Computed properties of V2CuGe (Ama2)

V2CuGe was derived from V2FeGa (Ama2) by replacing Fe by Cu, then replacing Ga by Ge.

How was it computed?
r2SCAN: meta-GGA DFT (VASP), gave the structure
PBEsol: plane-wave DFT (GPAW), relaxed for itself
RPA@r2SCAN: random-phase approximation (VASP), at the r2SCAN geometry
SevenNet-0: machine-learned potential, relaxed for itself

Computing times, on virtual CPUs of a shared Intel Xeon server
Method | k-points | One run
r2SCAN (VASP) | 9×8×8 | not given
r2SCAN (GPAW) | 9×8×8 | 4.9 min on 8 CPUs
PBEsol (GPAW) | 9×8×8 | 86 s on 8 CPUs
r2SCAN-L (VASP) | 9×8×8 | not given
RPA@r2SCAN (VASP) | n/a | not given
SevenNet-0 | n/a | under 1 s on 1 CPU
One run is the wall time to compute the 8-atom cell from scratch, at fixed geometry with those k-points, plus any analysis of its bands, orbitals and charges, which differs between methods. The RPA's time for a cell covers about twenty starts of its program, on the primitive cell and several k-meshes, which count as one run.

The RPA's numerical error is about 5 meV per atom in a crystal with a clear gap and 15 in one without, or at times three times that, so it doesn't resolve smaller differences. The density of states is a broadened average over interpolated bands, and can be 20% or more from the value at the Fermi level itself.

Where are the atoms?
{"space_group": "Ama2 (No. 40)", "abc_angstrom": [4.512, 6.832, 6.855], "angles": [90, 90, 90], "sites": [["V", "4a", 0, 0, 0.0041], ["V", "4b", 0.25, 0.1062, 0.3629], ["Cu", "4b", 0.25, 0.374, 0.1259], ["Ge", "4b", 0.25, 0.2421, 0.7424]]}

What does the calculation predict?
Property | r2SCAN | PBEsol | RPA@r2SCAN | SevenNet-0
Formation energy (eV/atom) | −0.042 | −0.066 | −0.039 | −0.093
Volume per atom (Å³) | 13.21 | 13.09 | n/a | 13.37
Bulk modulus (GPa) | n/a | n/a | n/a | 149
Density of states at E_F (states/eV per atom) | 0.81 | 0.93 | n/a | n/a

It has no band gap in r2SCAN, and the states at the Fermi level are mainly V d.

What is known of its stability?
At 0 K, SevenNet-0 finds no imaginary vibration in a supercell of 64 atoms.